Relaxed structures: CoAgSb2

Films of CoAgSb2 with (10-10) faces were cut to different thicknesses. Each has the bulk's composition, and bare surfaces. Indices refer to the conventional cell of the ordered crystal (P-3m1). The in-plane lattice was held at the bulk's, and all atoms relaxed.

The (10-10) surface of CoAgSb2 (P-3m1), 3.5 Å film, relaxed in LDA (VASP):
4
Lattice="4.0198 0 0 0 5.4219 0 0 0 15.3208" pbc="T T F"
Sb 0 1.687 6.65
Ag 2.01 0 7.66
Co 2.01 2.711 7.66
Sb 0 3.734 8.671

The (10-10) surface of CoAgSb2 (P-3m1), 7.0 Å film, relaxed in LDA (VASP):
8
Lattice="4.0198 0 0 0 5.4219 0 0 0 18.802" pbc="T T F"
Sb 0 1.718 6.607
Ag 2.01 5.349 7.591
Co 2.01 2.569 7.789
Sb 0 3.842 8.719
Sb 2.01 1.58 10.083
Co 0 2.853 11.013
Ag 0 0.073 11.211
Sb 2.01 3.704 12.195

The (10-10) surface of CoAgSb2 (P-3m1), 10.4 Å film, relaxed in LDA (VASP):
12
Lattice="4.0198 0 0 0 5.4219 0 0 0 22.2832" pbc="T T F"
Sb 0 1.708 6.628
Ag 2.01 5.324 7.617
Co 2.01 2.558 7.784
Sb 0 3.792 8.756
Sb 2.01 1.59 10.042
Ag 0 0 11.142
Co 0 2.711 11.142
Sb 2.01 3.832 12.241
Sb 0 1.63 13.527
Co 2.01 2.864 14.499
Ag 2.01 0.098 14.666
Sb 0 3.714 15.655

The (10-10) surface of CoAgSb2 (P-3m1), 13.9 Å film, relaxed in LDA (VASP):
16
Lattice="4.0198 0 0 0 5.4219 0 0 0 25.7645" pbc="T T F"
Sb 0 1.684 6.613
Ag 2.01 5.316 7.626
Co 2.01 2.554 7.772
Sb 0 3.775 8.756
Sb 2.01 1.594 10.032
Co 0 2.683 11.145
Ag 0 5.394 11.149
Sb 2.01 3.785 12.286
Sb 0 1.636 13.478
Ag 2.01 0.028 14.615
Co 2.01 2.739 14.619
Sb 0 3.828 15.733
Sb 2.01 1.647 17.009
Co 0 2.868 17.993
Ag 0 0.106 18.139
Sb 2.01 3.737 19.151
